Crystal record: Hf3V2In3 (Immm)

This crystal was modelled from Hf3Ti2In3 (Immm) by replacing Ti by V.

Method
We optimised the atoms and lattice with plane-wave r2SCAN, keeping the symmetry. For comparison we relaxed it with the hybrid HSE03, PBEsol and the machine-learned potential MACE-MPA-0.

Computing times, on virtual CPUs of a shared AMD EPYC server
Method | k-points | One run
r2SCAN | 9×9×9 | 2 min on 1 CPU
PBEsol | 9×9×9 | 80 s on 1 CPU
r2SCAN (second run) | 9×9×9 | 81 s on 4 CPUs
HSE03 | 7×7×7 | 60 s on 8 CPUs
MACE-MPA-0 | n/a | under 1 s on 1 CPU
One run is the wall time to compute the 8-atom cell from scratch, at fixed geometry with those k-points, plus any analysis of its bands, orbitals and charges, which differs between methods.

A machine-learned potential finds that this structure, once disturbed, distorts and gains at least 11 meV per atom. HSE03 tends to make a metal's bands too wide and its moments too large, so a GGA is often nearer to measurement. HSE03 is the screened hybrid HSE with about the range that was first printed for it, which is shorter than HSE06's. The density of states is a broadened average over interpolated bands, and can be 20% or more from the value at the Fermi level itself.

Structure
The crystal is orthorhombic, Immm (No. 71), with a = 4.131 Å, b = 4.255 Å, c = 17.669 Å. Its sites are V 4i (0, 0, 0.2486); In 2c (0, 0, 1/2), 4j (1/2, 0, 0.1386); Hf 2a (0, 0, 0), 4j (0, 1/2, 0.1329).

Properties
Formation energy (eV/atom): r2SCAN gives −0.046, PBEsol gives −0.024, MACE-MPA-0 gives 0.002
Volume per atom (Å³): r2SCAN gives 19.41, HSE03 gives 19.50, PBEsol gives 18.93, MACE-MPA-0 gives 19.75
Bulk modulus (GPa): r2SCAN gives 120, PBEsol gives 123
Density of states at E_F (states/eV per atom): r2SCAN gives 0.90, HSE03 gives 0.70, PBEsol gives 1.04
Shear modulus (GPa): r2SCAN gives 36, PBEsol gives 38
Debye temperature from elasticity (K): r2SCAN gives 230, PBEsol gives 235

It has no band gap in r2SCAN, and the states at the Fermi level are mainly V d and Hf d. It has none in HSE03 either.

Stability
At 0 K, PBEsol finds no imaginary vibration at the zone centre, though MACE-MPA-0 finds it unstable, with imaginary vibration at the zone centre (down to 102i cm⁻¹).